Relaxed structures from a DFT study of interstitial Li in WS2 (P63/mmc)

They can include metastable forms and reference structures, such as a clean host or a free molecule. Learned potentials proposed many of the starting structures, and made any amorphous part.

A periodic cell (LiS36W18, charge +1), relaxed in r2SCAN+rVV10:
55
Lattice="9.5115 0 0 4.7557 8.2372 0 0 0 12.4942" pbc="T T T"
Li 14.247 8.22 0.02
S 1.596 0.93 1.621
S 4.759 0.923 1.603
S 7.918 0.934 1.621
S 3.174 3.668 1.604
S 6.344 3.668 1.602
S 9.515 3.669 1.606
S 4.76 6.391 1.623
S 7.929 6.414 1.605
S 11.099 6.413 1.606
W 3.175 1.836 3.164
W 6.329 1.837 3.164
W 9.508 1.839 3.175
W 4.753 4.564 3.167
W 7.923 4.578 3.163
W 11.095 4.577 3.163
W 6.343 7.319 3.173
W 9.508 7.324 3.162
W 12.674 7.319 3.171
S 1.593 0.923 4.723
S 4.758 0.922 4.723
S 7.923 0.923 4.723
S 3.173 3.665 4.726
S 6.346 3.666 4.726
S 9.514 3.673 4.724
S 4.758 6.405 4.724
S 7.932 6.411 4.723
S 11.097 6.412 4.723
S 3.171 1.827 7.763
S 6.335 1.828 7.763
S 9.509 1.831 7.763
S 4.753 4.567 7.763
S 7.924 4.571 7.763
S 11.092 4.571 7.762
S 6.343 7.314 7.764
S 9.508 7.316 7.763
S 12.675 7.313 7.764
W 1.594 0.918 9.314
W 4.76 0.915 9.324
W 7.923 0.918 9.314
W 3.172 3.661 9.323
W 6.345 3.661 9.324
W 9.514 3.67 9.322
W 4.76 6.399 9.315
W 7.938 6.401 9.323
W 11.091 6.401 9.322
S 3.168 1.826 10.88
S 6.338 1.826 10.881
S 9.509 1.839 10.864
S 4.753 4.568 10.88
S 7.923 4.57 10.885
S 11.093 4.57 10.883
S 6.351 7.309 10.865
S 9.509 7.315 10.883
S 12.667 7.31 10.863

A periodic cell (LiS36W18, atomic moments summing to 0.8 μB), relaxed in r2SCAN+rVV10:
55
Lattice="9.5115 0 0 4.7557 8.2372 0 0 0 12.4942" pbc="T T T"
Li 14.252 8.227 0.01
S 1.593 0.928 1.622
S 4.759 0.923 1.604
S 7.923 0.924 1.625
S 3.179 3.665 1.607
S 6.336 3.665 1.607
S 9.513 3.668 1.605
S 4.76 6.404 1.615
S 7.931 6.408 1.615
S 11.092 6.409 1.612
W 3.177 1.833 3.171
W 6.329 1.834 3.171
W 9.51 1.848 3.18
W 4.753 4.588 3.172
W 7.922 4.566 3.17
W 11.093 4.57 3.168
W 6.339 7.322 3.179
W 9.507 7.335 3.17
W 12.678 7.312 3.18
S 1.589 0.925 4.736
S 4.76 0.924 4.735
S 7.93 0.92 4.735
S 3.182 3.666 4.733
S 6.335 3.666 4.733
S 9.516 3.671 4.735
S 4.762 6.415 4.742
S 7.935 6.406 4.73
S 11.09 6.406 4.732
S 9.507 1.822 7.744
S 3.177 1.832 7.756
S 6.331 1.831 7.757
S 4.752 4.566 7.752
S 7.932 4.572 7.756
S 11.084 4.571 7.754
S 6.336 7.317 7.751
S 9.508 7.313 7.752
S 12.677 7.314 7.752
W 1.588 0.922 9.306
W 4.761 0.902 9.317
W 7.929 0.919 9.307
W 9.515 3.648 9.315
W 3.173 3.67 9.32
W 6.345 3.67 9.317
W 4.759 6.389 9.307
W 7.937 6.407 9.316
W 11.089 6.402 9.316
S 3.174 1.829 10.874
S 6.336 1.829 10.873
S 9.509 1.831 10.873
S 4.756 4.57 10.882
S 7.93 4.574 10.88
S 11.088 4.572 10.881
S 6.342 7.315 10.864
S 9.509 7.314 10.883
S 12.674 7.311 10.862

A periodic cell (LiS36W18, charge +1), relaxed in r2SCAN+rVV10:
55
Lattice="9.5115 0 0 4.7557 8.2372 0 0 0 12.4942" pbc="T T T"
Li 7.85 2.649 0.033
S 1.608 0.936 1.606
S 4.779 0.938 1.6
S 7.954 0.926 1.622
S 3.192 3.686 1.599
S 6.359 3.707 1.624
S 9.536 3.662 1.637
S 4.78 6.431 1.599
S 7.953 6.426 1.603
S 11.119 6.423 1.599
W 3.192 1.85 3.161
W 6.353 1.848 3.174
W 9.538 1.835 3.189
W 4.765 4.603 3.166
W 7.948 4.601 3.183
W 11.122 4.596 3.167
W 6.363 7.338 3.163
W 9.534 7.34 3.161
W 12.702 7.33 3.165
S 1.618 0.931 4.732
S 4.777 0.936 4.726
S 7.942 0.927 4.736
S 3.194 3.683 4.728
S 6.357 3.686 4.731
S 9.541 3.681 4.737
S 4.779 6.43 4.729
S 7.954 6.435 4.73
S 11.121 6.427 4.727
S 3.19 1.829 7.811
S 6.357 1.828 7.81
S 9.538 1.828 7.808
S 4.77 4.579 7.812
S 7.948 4.584 7.806
S 11.123 4.58 7.813
S 6.357 7.32 7.81
S 9.532 7.322 7.811
S 12.702 7.318 7.813
W 1.619 0.911 9.372
W 4.769 0.912 9.373
W 7.955 0.911 9.362
W 3.195 3.662 9.379
W 6.36 3.674 9.361
W 9.543 3.671 9.361
W 4.778 6.409 9.379
W 7.949 6.422 9.37
W 11.12 6.411 9.379
S 3.19 1.826 10.94
S 6.351 1.828 10.909
S 9.553 1.827 10.914
S 4.777 4.574 10.939
S 7.952 4.601 10.914
S 11.116 4.575 10.939
S 6.361 7.32 10.941
S 9.529 7.322 10.94
S 12.702 7.322 10.94

A periodic cell (LiS76W38, charge +1), relaxed in r2SCAN+rVV10:
115
Lattice="-11.0967 -8.2372 0 -12.6819 5.4914 0 -6.341 0 -12.4942" pbc="T T T"
Li -6.351 -0.007 -12.487
S -15.839 -7.31 -10.893
S -23.783 -4.57 -10.923
S -20.612 -4.569 -10.92
S -17.437 -4.575 -10.914
S -14.262 -4.569 -10.92
S -25.36 -1.825 -10.92
S -22.193 -1.826 -10.925
S -19.022 -1.831 -10.923
S -15.851 -1.83 -10.923
S -12.679 -1.823 -10.923
S -9.509 -1.825 -10.914
S -23.775 0.922 -10.923
S -20.609 0.915 -10.92
S -17.437 0.913 -10.92
S -14.271 0.921 -10.923
S -11.102 0.922 -10.92
S -7.94 0.927 -10.892
S -19.023 3.649 -10.892
S -15.855 3.666 -10.914
W -14.254 -6.395 -9.352
W -25.364 -3.656 -9.358
W -22.196 -3.655 -9.362
W -19.024 -3.658 -9.359
W -15.85 -3.658 -9.358
W -12.679 -3.654 -9.362
W -23.776 -0.91 -9.362
W -20.609 -0.915 -9.363
W -17.437 -0.916 -9.362
W -14.267 -0.911 -9.364
W -11.098 -0.909 -9.358
W -22.192 1.834 -9.358
W -19.023 1.818 -9.352
W -15.855 1.832 -9.358
W -12.687 1.836 -9.362
W -9.526 1.842 -9.352
W -17.437 -6.395 -9.339
W -7.933 -0.915 -9.338
W -17.431 4.576 -9.339
S -15.843 -7.312 -7.788
S -20.613 -4.566 -7.797
S -17.436 -4.564 -7.792
S -14.26 -4.566 -7.796
S -11.095 -4.572 -7.801
S -25.355 -1.824 -7.796
S -22.193 -1.826 -7.802
S -19.023 -1.827 -7.801
S -15.85 -1.826 -7.801
S -12.683 -1.824 -7.801
S -9.518 -1.829 -7.791
S -20.61 0.911 -7.796
S -17.436 0.91 -7.796
S -14.268 0.917 -7.801
S -11.106 0.923 -7.796
S -7.935 0.925 -7.788
S -19.023 3.654 -7.788
S -15.846 3.66 -7.791
S -12.682 3.666 -7.801
S -17.438 -6.411 -4.695
S -14.275 -6.405 -4.705
S -11.097 -6.399 -4.709
S -22.185 -3.67 -4.709
S -19.015 -3.668 -4.699
S -15.852 -3.663 -4.694
S -12.685 -3.655 -4.7
S -9.511 -3.657 -4.7
S -20.601 -0.916 -4.705
S -17.437 -0.921 -4.695
S -14.271 -0.919 -4.695
S -11.098 -0.918 -4.695
S -7.928 -0.919 -4.694
S -4.765 -0.921 -4.7
S -19.025 1.826 -4.695
S -15.861 1.82 -4.7
S -12.684 1.818 -4.705
S -9.507 1.821 -4.699
S -14.278 4.567 -4.709
W -12.689 -7.321 -3.158
W -22.187 -1.83 -3.158
W -12.683 3.65 -3.158
W -20.595 -4.587 -3.144
W -17.434 -4.581 -3.134
W -14.266 -4.578 -3.138
W -11.097 -4.564 -3.144
W -7.928 -4.579 -3.138
W -19.023 -1.836 -3.138
W -15.853 -1.834 -3.132
W -12.684 -1.829 -3.134
W -9.512 -1.831 -3.133
W -6.345 -1.835 -3.134
W -17.442 0.909 -3.134
W -14.27 0.912 -3.138
W -11.096 0.913 -3.138
W -7.925 0.91 -3.134
W -4.756 0.91 -3.138
W -15.867 3.649 -3.145
S -14.265 -6.412 -1.582
S -11.097 -6.396 -1.604
S -22.181 -3.672 -1.604
S -19.018 -3.667 -1.576
S -15.849 -3.666 -1.573
S -12.683 -3.659 -1.576
S -9.512 -3.66 -1.576
S -6.345 -3.667 -1.573
S -20.611 -0.921 -1.582
S -17.441 -0.922 -1.573
S -14.269 -0.915 -1.573
S -11.098 -0.914 -1.573
S -7.927 -0.919 -1.571
S -4.76 -0.921 -1.576
S -15.858 1.823 -1.577
S -12.684 1.83 -1.582
S -9.509 1.824 -1.576
S -6.338 1.825 -1.573
S -14.281 4.565 -1.605

A periodic cell (LiS76W38, charge +1), relaxed in r2SCAN+rVV10:
115
Lattice="-11.0967 -8.2372 0 -12.6819 5.4914 0 -6.341 0 -12.4942" pbc="T T T"
Li -22.282 -0.099 -12.48
S -15.853 -7.311 -10.915
S -23.78 -4.576 -10.913
S -20.605 -4.575 -10.911
S -17.442 -4.566 -10.913
S -14.275 -4.565 -10.912
S -25.365 -1.822 -10.908
S -22.188 -1.839 -10.883
S -19.022 -1.821 -10.905
S -15.855 -1.82 -10.913
S -12.687 -1.818 -10.91
S -9.51 -1.821 -10.906
S -23.789 0.94 -10.886
S -20.598 0.928 -10.891
S -17.433 0.925 -10.912
S -14.267 0.923 -10.915
S -11.096 0.919 -10.913
S -7.925 0.921 -10.914
S -19.019 3.674 -10.913
S -15.851 3.67 -10.916
W -17.437 -6.397 -9.353
W -14.268 -6.395 -9.351
W -25.361 -3.654 -9.351
W -15.856 -3.65 -9.351
W -14.269 -0.904 -9.351
W -15.848 1.841 -9.352
W -12.681 1.835 -9.352
W -9.51 1.835 -9.351
W -17.433 4.588 -9.353
W -22.193 -3.671 -9.344
W -19.024 -3.652 -9.347
W -12.697 -3.644 -9.344
W -23.785 -0.909 -9.334
W -20.6 -0.907 -9.331
W -17.436 -0.903 -9.347
W -11.097 -0.908 -9.348
W -7.923 -0.906 -9.349
W -22.191 1.846 -9.331
W -19.009 1.847 -9.345
S -15.852 -7.312 -7.791
S -20.607 -4.575 -7.784
S -17.438 -4.569 -7.788
S -14.274 -4.567 -7.785
S -11.104 -4.563 -7.782
S -25.369 -1.824 -7.786
S -22.195 -1.831 -7.783
S -19.016 -1.825 -7.78
S -15.852 -1.821 -7.787
S -12.686 -1.818 -7.784
S -9.509 -1.814 -7.781
S -20.599 0.929 -7.779
S -17.431 0.928 -7.785
S -14.267 0.925 -7.789
S -11.097 0.923 -7.788
S -7.923 0.924 -7.789
S -19.017 3.675 -7.786
S -15.851 3.671 -7.79
S -12.685 3.664 -7.786
S -17.437 -6.411 -4.702
S -14.266 -6.41 -4.702
S -11.096 -6.411 -4.703
S -22.193 -3.666 -4.704
S -19.026 -3.672 -4.707
S -15.851 -3.672 -4.707
S -12.677 -3.67 -4.706
S -9.509 -3.666 -4.703
S -20.613 -0.921 -4.707
S -17.443 -0.923 -4.709
S -14.258 -0.924 -4.71
S -11.088 -0.922 -4.707
S -7.923 -0.919 -4.702
S -4.756 -0.913 -4.706
S -19.026 1.83 -4.707
S -15.85 1.835 -4.711
S -12.674 1.828 -4.71
S -9.509 1.823 -4.703
S -14.264 4.577 -4.707
W -15.849 -1.841 -3.158
W -17.44 0.917 -3.158
W -14.259 0.915 -3.159
W -12.68 -7.325 -3.14
W -20.611 -4.585 -3.141
W -17.439 -4.581 -3.142
W -14.264 -4.581 -3.142
W -11.093 -4.584 -3.14
W -7.925 -4.584 -3.143
W -22.196 -1.838 -3.141
W -19.038 -1.845 -3.148
W -12.667 -1.843 -3.147
W -9.506 -1.837 -3.14
W -6.338 -1.833 -3.142
W -11.095 0.908 -3.143
W -7.925 0.911 -3.139
W -4.755 0.914 -3.139
W -15.851 3.67 -3.146
W -12.682 3.656 -3.143
S -14.264 -6.409 -1.577
S -11.095 -6.412 -1.577
S -22.195 -3.667 -1.578
S -19.027 -3.671 -1.581
S -15.851 -3.665 -1.586
S -12.675 -3.668 -1.58
S -9.507 -3.667 -1.578
S -6.339 -3.665 -1.586
S -20.613 -0.922 -1.581
S -17.452 -0.927 -1.609
S -14.249 -0.924 -1.602
S -11.088 -0.921 -1.58
S -7.922 -0.919 -1.577
S -4.754 -0.914 -1.579
S -15.846 1.841 -1.6
S -12.679 1.826 -1.584
S -9.512 1.823 -1.578
S -6.34 1.828 -1.577
S -14.263 4.576 -1.58

A periodic cell (LiS36W18, charge +1), relaxed in r2SCAN+rVV10:
55
Lattice="9.5115 0 0 4.7557 8.2372 0 0 0 12.4942" pbc="T T T"
S 1.575 0.901 1.452
S 4.729 0.9 1.451
S 7.908 0.902 1.454
S 3.151 3.633 1.451
S 6.325 3.643 1.452
S 9.489 3.642 1.453
S 4.742 6.385 1.453
S 7.907 6.383 1.453
S 11.072 6.384 1.453
W 3.149 1.808 3.025
W 6.304 1.812 3.009
W 9.503 1.811 3.009
W 4.731 4.537 3.008
W 11.077 4.537 3.009
W 7.902 4.552 3.02
W 6.33 7.309 3.008
W 9.476 7.308 3.008
W 12.659 7.298 2.994
S 7.907 0.94 4.547
S 4.776 6.363 4.545
S 11.04 6.364 4.545
S 1.569 0.896 4.582
S 4.737 0.896 4.583
S 3.153 3.64 4.583
S 6.319 3.639 4.579
S 9.496 3.639 4.577
S 7.908 6.391 4.576
Li 12.666 7.295 5.842
S 3.141 1.826 7.864
S 6.316 1.822 7.872
S 9.474 1.821 7.873
S 4.725 4.578 7.872
S 7.894 4.57 7.862
S 11.065 4.579 7.873
S 6.303 7.312 7.873
S 9.488 7.311 7.873
S 12.652 7.318 8.009
W 1.559 0.914 9.427
W 4.731 0.912 9.428
W 3.144 3.662 9.428
W 6.312 3.658 9.425
W 9.486 3.658 9.425
W 7.9 6.406 9.425
W 7.9 0.944 9.468
W 4.755 6.391 9.468
W 11.046 6.391 9.468
S 3.141 1.825 10.98
S 6.296 1.836 11
S 9.497 1.836 11
S 4.728 4.552 11
S 7.895 4.57 10.98
S 11.062 4.553 10.999
S 6.329 7.323 10.999
S 9.464 7.321 10.999
S 12.652 7.317 11.015

A periodic cell (LiS36W18, charge +1), relaxed in HSE06:
55
Lattice="9.5115 0 0 4.7557 8.2372 0 0 0 12.4942" pbc="T T T"
Li 14.247 8.22 0.02
S 1.595 0.929 1.632
S 4.758 0.922 1.613
S 7.917 0.933 1.631
S 3.172 3.667 1.614
S 6.343 3.667 1.612
S 9.514 3.668 1.616
S 4.759 6.39 1.633
S 7.928 6.413 1.615
S 11.098 6.412 1.616
W 3.175 1.836 3.164
W 6.329 1.838 3.164
W 9.508 1.84 3.175
W 4.753 4.564 3.167
W 7.923 4.578 3.163
W 11.095 4.577 3.163
W 6.343 7.319 3.173
W 9.508 7.324 3.162
W 12.674 7.319 3.171
S 1.592 0.922 4.713
S 4.757 0.921 4.713
S 7.922 0.922 4.713
S 3.172 3.664 4.716
S 6.344 3.665 4.716
S 9.513 3.672 4.714
S 4.757 6.404 4.714
S 7.931 6.41 4.713
S 11.096 6.412 4.713
S 3.172 1.828 7.773
S 6.337 1.829 7.773
S 9.51 1.832 7.773
S 4.755 4.568 7.773
S 7.925 4.572 7.773
S 11.093 4.572 7.772
S 6.345 7.314 7.774
S 9.509 7.317 7.773
S 12.676 7.314 7.774
W 1.594 0.918 9.314
W 4.759 0.915 9.324
W 7.923 0.918 9.314
W 3.172 3.661 9.323
W 6.345 3.661 9.324
W 9.514 3.67 9.322
W 4.76 6.399 9.315
W 7.938 6.401 9.323
W 11.091 6.4 9.322
S 3.169 1.827 10.87
S 6.339 1.827 10.87
S 9.511 1.84 10.854
S 4.754 4.569 10.87
S 7.925 4.571 10.875
S 11.095 4.571 10.873
S 6.352 7.31 10.855
S 9.511 7.316 10.873
S 12.669 7.311 10.853

A periodic cell (LiS36W18, net moment 1 μB), relaxed in HSE06:
55
Lattice="9.5115 0 0 4.7557 8.2372 0 0 0 12.4942" pbc="T T T"
Li 14.252 8.227 0.01
S 1.592 0.927 1.632
S 4.758 0.922 1.614
S 7.921 0.923 1.635
S 3.177 3.664 1.618
S 6.335 3.663 1.617
S 9.512 3.667 1.615
S 4.759 6.403 1.625
S 7.93 6.407 1.625
S 11.091 6.408 1.622
W 3.178 1.833 3.171
W 6.329 1.834 3.172
W 9.51 1.848 3.18
W 4.753 4.588 3.172
W 7.922 4.566 3.17
W 11.093 4.57 3.168
W 6.339 7.322 3.179
W 9.507 7.335 3.17
W 12.678 7.312 3.18
S 1.588 0.924 4.726
S 4.759 0.923 4.725
S 7.929 0.919 4.725
S 3.181 3.665 4.723
S 6.334 3.665 4.723
S 9.515 3.67 4.725
S 4.761 6.415 4.732
S 7.934 6.405 4.72
S 11.089 6.405 4.722
S 3.178 1.833 7.766
S 6.332 1.832 7.767
S 9.508 1.823 7.754
S 4.754 4.567 7.762
S 7.933 4.573 7.766
S 11.085 4.571 7.764
S 6.338 7.318 7.761
S 9.509 7.314 7.763
S 12.678 7.314 7.763
W 1.588 0.922 9.306
W 4.761 0.902 9.317
W 7.929 0.919 9.307
W 9.515 3.648 9.315
W 3.173 3.67 9.32
W 6.345 3.67 9.317
W 4.758 6.389 9.307
W 7.937 6.407 9.316
W 11.089 6.402 9.316
S 3.175 1.83 10.864
S 6.337 1.83 10.863
S 9.511 1.832 10.863
S 4.757 4.571 10.872
S 7.931 4.575 10.869
S 11.089 4.573 10.871
S 6.343 7.316 10.854
S 9.51 7.316 10.873
S 12.675 7.312 10.852

A periodic cell (LiS36W18, charge +1), relaxed in DD-RSH-CAM:
55
Lattice="9.5115 0 0 4.7557 8.2372 0 0 0 12.4942" pbc="T T T"
Li 14.249 8.223 0.017
S 1.596 0.928 1.625
S 4.758 0.922 1.606
S 7.918 0.93 1.625
S 3.173 3.667 1.607
S 6.343 3.667 1.605
S 9.514 3.668 1.609
S 4.759 6.397 1.626
S 7.929 6.412 1.609
S 11.099 6.412 1.609
W 3.176 1.837 3.159
W 6.33 1.837 3.159
W 9.509 1.839 3.171
W 4.753 4.567 3.161
W 7.922 4.577 3.159
W 11.094 4.577 3.159
W 6.345 7.319 3.17
W 9.509 7.324 3.158
W 12.673 7.319 3.17
S 1.593 0.924 4.712
S 4.758 0.921 4.711
S 7.923 0.923 4.712
S 3.173 3.665 4.712
S 6.343 3.665 4.713
S 9.513 3.671 4.713
S 4.757 6.406 4.712
S 7.932 6.41 4.712
S 11.096 6.41 4.712
S 3.173 1.828 7.774
S 6.335 1.828 7.775
S 9.51 1.832 7.774
S 4.754 4.567 7.775
S 7.925 4.572 7.775
S 11.093 4.572 7.775
S 6.345 7.314 7.775
S 9.509 7.316 7.776
S 12.674 7.314 7.776
W 1.595 0.918 9.316
W 4.759 0.914 9.329
W 7.924 0.919 9.316
W 3.173 3.661 9.328
W 6.345 3.66 9.329
W 9.514 3.67 9.327
W 4.759 6.399 9.316
W 7.937 6.401 9.328
W 11.091 6.401 9.328
S 3.169 1.825 10.878
S 6.339 1.825 10.878
S 9.51 1.837 10.861
S 4.754 4.57 10.878
S 7.924 4.57 10.883
S 11.095 4.571 10.881
S 6.349 7.311 10.862
S 9.509 7.316 10.881
S 12.67 7.311 10.86

A periodic cell (LiS36W18, net moment 1 μB), relaxed in DD-RSH-CAM:
55
Lattice="9.5115 0 0 4.7557 8.2372 0 0 0 12.4942" pbc="T T T"
Li 14.254 8.228 0.007
S 1.591 0.927 1.625
S 4.759 0.923 1.606
S 7.923 0.922 1.627
S 3.179 3.665 1.61
S 6.336 3.664 1.609
S 9.512 3.667 1.609
S 4.76 6.406 1.618
S 7.931 6.408 1.617
S 11.092 6.409 1.615
W 3.177 1.832 3.165
W 6.329 1.833 3.165
W 9.51 1.848 3.175
W 4.754 4.589 3.166
W 7.923 4.566 3.164
W 11.094 4.569 3.162
W 6.339 7.322 3.175
W 9.507 7.335 3.164
W 12.679 7.312 3.176
S 1.588 0.924 4.722
S 4.759 0.924 4.72
S 7.929 0.919 4.722
S 3.182 3.665 4.718
S 6.333 3.665 4.718
S 9.515 3.671 4.721
S 4.761 6.415 4.73
S 7.934 6.406 4.716
S 11.089 6.405 4.718
S 3.179 1.833 7.77
S 6.332 1.832 7.771
S 9.508 1.822 7.757
S 4.753 4.566 7.766
S 7.934 4.573 7.77
S 11.084 4.572 7.769
S 6.338 7.318 7.764
S 9.509 7.313 7.767
S 12.678 7.314 7.766
W 1.588 0.923 9.311
W 4.761 0.902 9.323
W 7.928 0.919 9.312
W 9.514 3.647 9.322
W 3.173 3.67 9.325
W 6.344 3.67 9.323
W 4.759 6.39 9.312
W 7.936 6.408 9.322
W 11.089 6.403 9.322
S 3.175 1.829 10.872
S 6.336 1.83 10.871
S 9.51 1.829 10.87
S 4.756 4.571 10.879
S 7.931 4.574 10.877
S 11.088 4.572 10.878
S 6.342 7.316 10.861
S 9.509 7.315 10.881
S 12.676 7.312 10.859
